Monoclinic KNaCdS2 from first principles

This crystal was derived from KAgCdS2 (P2/c) by replacing Ag by Na.

Method
r2SCAN: meta-GGA DFT (our DFT code), gave the structure
HSE06: hybrid DFT (our DFT code), at the r2SCAN geometry
PBEsol: plane-wave DFT (our DFT code), relaxed for itself

Computing times, on virtual CPUs of a shared AMD EPYC server
Method | k-points | One run
r2SCAN (our DFT code) | 4×5×4 | 85 s on 1 CPU
PBEsol (our DFT code) | 4×5×4 | 48 s on 1 CPU
r2SCAN+rVV10 (VASP) | 4×5×4 | not given
LMBJ (VASP) | 4×5×4 | not given
HSE06 (our DFT code) | 2×3×2 | 47 s on 1 CPU
DSH+SOC (our DFT code) | 2×3×2 | 4.8 min on 2 CPUs
One run is the wall time to compute the 10-atom cell from scratch, at fixed geometry with those k-points, plus any analysis of its bands, orbitals and charges, which differs between methods. One run of DSH+SOC (our DFT code) leaves out the run for its permittivity.

An atom moved by 1.1 Å as the cell relaxed, so its bonds may not be those that it was built with. The cell's proportions changed by 30% as it relaxed. A machine-learned potential finds that this structure, once disturbed, distorts and gains at least 86 meV per atom. The formation energy's elemental references include the S8 molecule.

Structure
The crystal is monoclinic (P2/c). Its primitive cell in fractional coordinates:
a, b, c = 7.332, 6.767, 6.709 Å; α, β, γ = 90°, 99.82°, 90°
S 0.2924 0.1882 0.9627
S 0.7076 0.8118 0.0373
S 0.7076 0.1882 0.5373
S 0.2924 0.8118 0.4627
K 0 0.1357 0.25
K 0 0.8643 0.75
Na 0.5 0.5 0
Na 0.5 0.5 0.5
Cd 0.5 0.9976 0.25
Cd 0.5 0.0024 0.75

Stability
At 0 K, r2SCAN finds it unstable, with imaginary vibration at the zone centre (down to 88i cm⁻¹).

Properties
Property | r2SCAN | HSE06 | PBEsol
Band gap (eV) | 2.19 | 2.67 | 1.75
Formation energy (eV/atom) | −1.024 | n/a | −0.847
Volume per atom (Å³) | 32.80 | n/a | 32.48
Harmonic-mean electron mass (m_e) | 0.349 | n/a | 0.332

In r2SCAN the valence edge is mainly S p. LMBJ in the program VASP disagrees on the harmonic-mean electron mass, giving 0.593 m_e. Local-orbital LDA in the program SIESTA disagrees on the volume per atom, giving 28.01 Å³.